Relaxed structures: Pt2Si

In Pt2Si, a fraction x of the Pt atoms was replaced by Ni. Every composition used one cell of 12 atoms with 8 of these sites, and the atoms and the lattice relaxed.

Pt2Si (I4/mmm), relaxed in optB88-vdW (VASP):
{"group": "I4/mmm", "cell": {"a": 3.976, "c": 6.043}, "sites": [["Pt", "4d", 0, 0.5, 0.25], ["Si", "2a", 0, 0, 0]]}

Pt2Si (I4/mmm), relaxed in mBEEF (VASP):
{"group": "I4/mmm", "cell": {"a": 3.901, "c": 5.89}, "sites": [["Pt", "4d", 0, 0.5, 0.25], ["Si", "2a", 0, 0, 0]]}

Pt2Si (I4/mmm), relaxed in r2SCAN+rVV10 (our DFT code):
{"group": "I4/mmm", "cell": {"a": 3.932, "c": 5.938}, "sites": [["Pt", "4d", 0, 0.5, 0.25], ["Si", "2a", 0, 0, 0]]}

Pt2Si (I4/mmm), relaxed in HSEsol (our DFT code):
{"group": "I4/mmm", "cell": {"a": 3.911, "c": 5.895}, "sites": [["Pt", "4d", 0, 0.5, 0.25], ["Si", "2a", 0, 0, 0]]}

Ni3Pt5Si4 (I-42m), relaxed in PBEsol (our DFT code):
{"group": "I-42m", "cell": {"a": 5.475, "c": 11.325}, "sites": [["Ni", "2a", 0, 0, 0], ["Ni", "4d", 0, 0.5, 0.25], ["Pt", "2b", 0, 0, 0.5], ["Pt", "4c", 0, 0.5, 0], ["Pt", "4e", 0, 0, 0.2509], ["Si", "8i", 0.2435, 0.2435, 0.1272]]}

Ni3Pt5Si4 (I-42m), relaxed in HSEsol (our DFT code):
{"group": "I-42m", "cell": {"a": 5.406, "c": 11.41}, "sites": [["Ni", "2a", 0, 0, 0], ["Ni", "4d", 0, 0.5, 0.25], ["Pt", "2b", 0, 0, 0.5], ["Pt", "4c", 0, 0.5, 0], ["Pt", "4e", 0, 0, 0.2519], ["Si", "8i", 0.2428, 0.2428, 0.1266]]}

Ni5Pt3Si4 (I-42m), relaxed in PBEsol (our DFT code):
{"group": "I-42m", "cell": {"a": 5.352, "c": 11.166}, "sites": [["Ni", "2a", 0, 0, 0], ["Ni", "4c", 0, 0.5, 0], ["Ni", "4e", 0, 0, 0.2529], ["Pt", "2b", 0, 0, 0.5], ["Pt", "4d", 0, 0.5, 0.25], ["Si", "8i", 0.2403, 0.2403, 0.1213]]}

Ni5Pt3Si4 (I-42m), relaxed in optB88-vdW (VASP):
{"group": "I-42m", "cell": {"a": 5.406, "c": 11.373}, "sites": [["Ni", "2a", 0, 0, 0], ["Ni", "4c", 0, 0.5, 0], ["Ni", "4e", 0, 0, 0.2526], ["Pt", "2b", 0, 0, 0.5], ["Pt", "4d", 0, 0.5, 0.25], ["Si", "8i", 0.2402, 0.2402, 0.1213]]}

Ni5Pt3Si4 (I-42m), relaxed in mBEEF (VASP):
{"group": "I-42m", "cell": {"a": 5.335, "c": 11.088}, "sites": [["Ni", "2a", 0, 0, 0], ["Ni", "4c", 0, 0.5, 0], ["Ni", "4e", 0, 0, 0.2527], ["Pt", "2b", 0, 0, 0.5], ["Pt", "4d", 0, 0.5, 0.25], ["Si", "8i", 0.2414, 0.2414, 0.1217]]}

Ni5Pt3Si4 (I-42m), relaxed in r2SCAN+rVV10 (our DFT code):
{"group": "I-42m", "cell": {"a": 5.365, "c": 11.106}, "sites": [["Ni", "2a", 0, 0, 0], ["Ni", "4c", 0, 0.5, 0], ["Ni", "4e", 0, 0, 0.2521], ["Pt", "2b", 0, 0, 0.5], ["Pt", "4d", 0, 0.5, 0.25], ["Si", "8i", 0.2405, 0.2405, 0.1212]]}

Ni5Pt3Si4 (I-42m), relaxed in HSE06 (our DFT code):
{"group": "I-42m", "cell": {"a": 5.323, "c": 11.306}, "sites": [["Ni", "2a", 0, 0, 0], ["Ni", "4c", 0, 0.5, 0], ["Ni", "4e", 0, 0, 0.2528], ["Pt", "2b", 0, 0, 0.5], ["Pt", "4d", 0, 0.5, 0.25], ["Si", "8i", 0.2407, 0.2407, 0.1217]]}

Ni5Pt3Si4 (I-42m), relaxed in HSEsol (our DFT code):
{"group": "I-42m", "cell": {"a": 5.282, "c": 11.222}, "sites": [["Ni", "2a", 0, 0, 0], ["Ni", "4c", 0, 0.5, 0], ["Ni", "4e", 0, 0, 0.2534], ["Pt", "2b", 0, 0, 0.5], ["Pt", "4d", 0, 0.5, 0.25], ["Si", "8i", 0.24, 0.24, 0.1215]]}

Ni7PtSi4 (I-42m), relaxed in PBEsol (our DFT code):
{"group": "I-42m", "cell": {"a": 5.221, "c": 11.018}, "sites": [["Ni", "2a", 0, 0, 0], ["Ni", "4c", 0, 0.5, 0], ["Ni", "4d", 0, 0.5, 0.25], ["Ni", "4e", 0, 0, 0.2535], ["Pt", "2b", 0, 0, 0.5], ["Si", "8i", 0.241, 0.241, 0.1281]]}

Ni7PtSi4 (I-42m), relaxed in HSEsol (our DFT code):
{"group": "I-42m", "cell": {"a": 5.157, "c": 11.016}, "sites": [["Ni", "2a", 0, 0, 0], ["Ni", "4c", 0, 0.5, 0], ["Ni", "4d", 0, 0.5, 0.25], ["Ni", "4e", 0, 0, 0.2538], ["Pt", "2b", 0, 0, 0.5], ["Si", "8i", 0.2406, 0.2406, 0.1278]]}

Ni2Si (I4/mmm), relaxed in r2SCAN (our DFT code):
{"group": "I4/mmm", "cell": {"a": 3.743, "c": 5.201}, "sites": [["Ni", "4d", 0, 0.5, 0.25], ["Si", "2a", 0, 0, 0]]}

Ni2Si (I4/mmm), relaxed in optB88-vdW (VASP):
{"group": "I4/mmm", "cell": {"a": 3.778, "c": 5.27}, "sites": [["Ni", "4d", 0, 0.5, 0.25], ["Si", "2a", 0, 0, 0]]}

Ni2Si (I4/mmm), relaxed in mBEEF (VASP):
{"group": "I4/mmm", "cell": {"a": 3.729, "c": 5.166}, "sites": [["Ni", "4d", 0, 0.5, 0.25], ["Si", "2a", 0, 0, 0]]}

Ni2Si (I4/mmm), relaxed in r2SCAN+rVV10 (our DFT code):
{"group": "I4/mmm", "cell": {"a": 3.734, "c": 5.187}, "sites": [["Ni", "4d", 0, 0.5, 0.25], ["Si", "2a", 0, 0, 0]]}

Ni2Si (I4/mmm), relaxed in HSE06 (our DFT code):
{"group": "I4/mmm", "cell": {"a": 3.736, "c": 5.178}, "sites": [["Ni", "4d", 0, 0.5, 0.25], ["Si", "2a", 0, 0, 0]]}

Ni2Si (I4/mmm), relaxed in HSEsol (our DFT code):
{"group": "I4/mmm", "cell": {"a": 3.705, "c": 5.133}, "sites": [["Ni", "4d", 0, 0.5, 0.25], ["Si", "2a", 0, 0, 0]]}
